Relaxed structures: Cu3SbS4

In Cu3SbS4, one Sb atom in 4 was replaced by Ge or As. All runs used one cell of 32 atoms, in which the atoms and the lattice relaxed.

Cu3SbS4 (Pmn21), relaxed in r2SCAN:
{"group": "Pmn2_1", "cell": {"a": 7.552, "b": 6.543, "c": 6.266}, "sites": [["Cu", "2a", 0, 0.8337, 0.998], ["Cu", "4b", 0.2486, 0.3317, 0.997], ["S", "2a", 0, 0.1676, 0.1123], ["S", "2a", 0, 0.8197, 0.6335], ["S", "4b", 0.2388, 0.6571, 0.1331], ["Sb", "2a", 0, 0.1668, 0.5005]]}

Cu3SbS4 (Pmn21), relaxed in PBEsol:
{"group": "Pmn2_1", "cell": {"a": 7.504, "b": 6.481, "c": 6.218}, "sites": [["Cu", "2a", 0, 0.8331, 0.9976], ["Cu", "4b", 0.2489, 0.3311, 0.998], ["S", "2a", 0, 0.1664, 0.1041], ["S", "2a", 0, 0.8133, 0.635], ["S", "4b", 0.2335, 0.6546, 0.1356], ["Sb", "2a", 0, 0.1676, 0.5005]]}

Ge substituting for Sb in Cu3SbS4 (Pmn21), 1 in 4, relaxed in r2SCAN:
32
Lattice="0 6.4988 6.23 0 -6.5063 6.2379 7.4893 0.0038 -6.2339" pbc="T T T"
S 5.7 -2.248 -0.829
S 3.73 1.191 -0.83
Sb 3.744 -1.08 0.009
Cu 5.648 2.146 -0.024
Cu 5.646 -4.354 0.07
S 5.651 -4.352 2.349
S 0 -1.042 2.344
S 1.838 2.15 2.345
S 5.522 2.244 2.261
S 3.772 -1.102 2.439
S 3.718 5.4 2.435
Cu 3.768 -5.418 3.136
Cu 5.648 -2.201 3.134
Cu 1.868 -2.128 3.133
Ge 0 1.078 3.112
Cu 3.721 1.084 3.132
Cu 1.842 4.301 3.13
Cu 5.622 4.375 3.129
S 1.79 -2.252 5.405
S 5.719 -2.226 5.408
S 0 1.084 5.378
S 3.759 1.187 5.404
S 1.77 4.276 5.405
S 0 -5.422 5.535
Cu 0 -1.06 6.197
Sb 3.746 -1.084 6.243
Cu 1.842 2.143 6.21
Cu 1.843 -4.358 6.304
Cu 0 5.434 6.299
S 0 -1.173 8.479
S 1.967 2.24 8.495
Sb 0 1.091 9.333

Ge substituting for Sb in Cu3SbS4 (Pmn21), 1 in 4, relaxed in PBEsol:
32
Lattice="0 6.4421 6.1811 0 -6.45 6.1892 7.4352 0.0039 -6.1852" pbc="T T T"
S 5.685 -2.242 -0.834
S 3.703 1.215 -0.834
Sb 3.718 -1.068 0.009
Cu 5.605 2.125 -0.022
Cu 5.602 -4.318 0.067
S 5.458 2.238 2.231
S 5.588 -4.303 2.323
S 0 -1.062 2.319
S 1.847 2.143 2.319
S 3.744 -1.087 2.455
S 3.692 5.359 2.451
Cu 3.734 -5.368 3.109
Cu 5.605 -2.176 3.109
Cu 1.856 -2.113 3.107
Ge 0 1.067 3.087
Cu 3.701 1.078 3.105
Cu 1.83 4.27 3.104
Cu 5.579 4.333 3.103
S 1.75 -2.246 5.352
S 5.703 -2.222 5.356
S 0 1.071 5.363
S 3.733 1.211 5.352
S 1.732 4.224 5.352
S 0 -5.381 5.527
Cu 0 -1.053 6.152
Sb 3.718 -1.072 6.194
Cu 1.831 2.121 6.163
Cu 0 5.38 6.247
Cu 1.833 -4.322 6.252
S 0 -1.193 8.404
S 1.977 2.234 8.416
Sb 0 1.081 9.262

As substituting for Sb in Cu3SbS4 (Pmn21), 1 in 4, relaxed in r2SCAN:
32
Lattice="0 6.5074 6.23 0 -6.514 6.2369 7.5077 0.0033 -6.2335" pbc="T T T"
S 5.713 -2.251 -0.823
S 3.738 1.179 -0.825
Sb 3.755 -1.088 0
Cu 5.664 2.143 -0.019
Cu 5.66 -4.363 0.076
S 5.651 -4.35 2.345
S 0 -1.043 2.343
S 1.856 2.161 2.342
S 5.543 2.252 2.261
S 3.781 -1.111 2.425
S 3.727 5.4 2.422
Cu 3.769 -5.425 3.125
Cu 5.657 -2.204 3.136
Cu 1.867 -2.132 3.131
As 0 1.085 3.111
Cu 3.739 1.086 3.121
Cu 1.851 4.307 3.132
Cu 5.641 4.379 3.128
S 1.795 -2.254 5.411
S 5.734 -2.225 5.417
S 0 1.088 5.392
S 3.769 1.176 5.409
S 1.774 4.285 5.413
S 0 -5.419 5.526
Cu 0 -1.053 6.199
Sb 3.753 -1.092 6.234
Cu 1.844 2.14 6.214
Cu 1.848 -4.367 6.31
Cu 0 5.453 6.298
S 0 -1.164 8.479
S 1.965 2.249 8.494
Sb 0 1.091 9.335

As substituting for Sb in Cu3SbS4 (Pmn21), 1 in 4, relaxed in PBEsol:
32
Lattice="0 6.4496 6.1806 0 -6.4543 6.1855 7.4598 0.0023 -6.1831" pbc="T T T"
S 5.71 -2.246 -0.829
S 3.714 1.208 -0.829
Sb 3.732 -1.079 -0.002
Cu 5.623 2.121 -0.022
Cu 5.62 -4.327 0.069
S 5.475 2.247 2.23
S 5.583 -4.296 2.316
S 0 -1.073 2.316
S 1.877 2.156 2.314
S 3.757 -1.093 2.447
S 3.703 5.359 2.445
Cu 3.741 -5.372 3.098
Cu 5.621 -2.176 3.107
Cu 1.857 -2.112 3.102
As 0 1.076 3.087
Cu 3.719 1.079 3.095
Cu 1.839 4.276 3.104
Cu 5.602 4.34 3.1
S 1.75 -2.248 5.354
S 5.729 -2.219 5.361
S 0 1.074 5.392
S 3.746 1.206 5.354
S 1.731 4.233 5.359
S 0 -5.377 5.521
Sb 3.728 -1.082 6.181
Cu 0 -1.047 6.151
Cu 1.837 2.118 6.161
Cu 0 5.398 6.247
Cu 1.84 -4.33 6.252
S 0 -1.189 8.402
S 1.985 2.245 8.413
Sb 0 1.085 9.258
